Relaxed structures: Mg2Cd3In3

In Mg2Cd3In3, a fraction x of the Mg atoms was replaced by Zn. Every composition used one cell of 16 atoms with 4 of these sites, and the atoms and the lattice relaxed.

Mg2Cd3In3 (P1), relaxed in PBEsol:
16
Lattice="5.0857 -2.2517 -0.0177 1.1527 2.1983 7.9311 -5.0165 -6.5967 0.0227" pbc="T T T"
Mg 0.024 -4.423 0.023
Mg 5.075 -2.251 0.003
Cd -2.994 -4.406 1.014
Cd 2.057 -2.233 0.993
In -0.931 -6.632 1.962
In -0.966 -2.207 1.959
Cd 1.137 -4.432 2.942
Cd 1.102 -0.008 2.939
Mg 3.144 -2.243 3.937
Mg -1.907 -4.415 3.957
In 0.154 -6.646 4.959
In 0.12 -2.222 4.957
In 2.19 -4.44 5.979
In 2.155 -0.016 5.977
Cd -0.868 -4.413 6.979
Cd 4.183 -2.241 6.959

Zn2Cd3In3 (P1), relaxed in PBEsol:
16
Lattice="5.2284 -2.3216 -0.0657 0.7392 1.4605 7.2386 -5.0314 -6.541 0.8885" pbc="T T T"
Zn -0.011 -0.048 0.061
Zn 0.088 -4.48 0.473
Cd 2.057 -2.466 1.131
Cd -3.073 -4.576 1.608
In -1.034 -2.352 2.065
In -0.936 -6.783 2.476
Cd 1.055 -0.252 2.692
Cd 1.154 -4.683 3.103
Zn 2.998 -2.626 3.779
Zn -2.132 -4.736 4.256
In -0.139 -2.741 4.941
In -0.041 -7.172 5.352
In 1.886 -0.575 5.563
In 1.985 -5.006 5.975
Cd 3.962 -2.82 6.444
Cd -1.168 -4.93 6.921
